Relaxed structures: Co2NiRuSi8

In Co2NiRuSi8, every Ni atom was replaced by Ti, Pd or Pt. Each began in the structure of Co2NiRuSi8, and the atoms and the lattice relaxed within its symmetry.

Co2TiRuSi8 (Pmm2), held on the lattice of Co2NiRuSi8, relaxed in PBE:
{"group": "Pmm2", "cell": {"a": 3.806, "b": 5.533, "c": 7.698}, "sites": [["Co", "1a", 0, 0, 0.5929], ["Co", "1d", 0.5, 0.5, 0.4061], ["Ru", "1d", 0.5, 0.5, 0.8935], ["Si", "2g", 0, 0.2342, 0.8328], ["Si", "2g", 0, 0.273, 0.3791], ["Si", "2h", 0.5, 0.2367, 0.6206], ["Si", "2h", 0.5, 0.2764, 0.167], ["Ti", "1a", 0, 0, 0.1085]]}
